Relaxed structures: HgZn2Te3

In HgZn2Te3, every Hg atom was replaced by Mg or Cd. Each began in the structure of HgZn2Te3, and the atoms and the lattice relaxed within its symmetry.

HgZn2Te3 (P3m1), relaxed in LDA (CP2K):
{"group": "P3m1", "cell": {"a": 4.363, "c": 10.722}, "sites": [["Hg", "1b", "1/3", "2/3", 0.1613], ["Te", "1a", 0, 0, 0.2659], ["Te", "1b", "1/3", "2/3", 0.9029], ["Te", "1c", "2/3", "1/3", 0.5838], ["Zn", "1a", 0, 0, 0.5084], ["Zn", "1c", "2/3", "1/3", 0.8278]]}

MgZn2Te3 (P3m1), relaxed in HSE06 (our DFT code):
{"group": "P3m1", "cell": {"a": 4.412, "c": 10.873}, "sites": [["Mg", "1b", "1/3", "2/3", 0.1653], ["Te", "1a", 0, 0, 0.2602], ["Te", "1b", "1/3", "2/3", 0.9077], ["Te", "1c", "2/3", "1/3", 0.5834], ["Zn", "1a", 0, 0, 0.5052], ["Zn", "1c", "2/3", "1/3", 0.828]]}

CdZn2Te3 (P3m1), relaxed in HSE06 (our DFT code):
{"group": "P3m1", "cell": {"a": 4.438, "c": 10.927}, "sites": [["Cd", "1b", "1/3", "2/3", 0.1632], ["Te", "1a", 0, 0, 0.264], ["Te", "1b", "1/3", "2/3", 0.9046], ["Te", "1c", "2/3", "1/3", 0.5837], ["Zn", "1a", 0, 0, 0.5071], ["Zn", "1c", "2/3", "1/3", 0.8274]]}
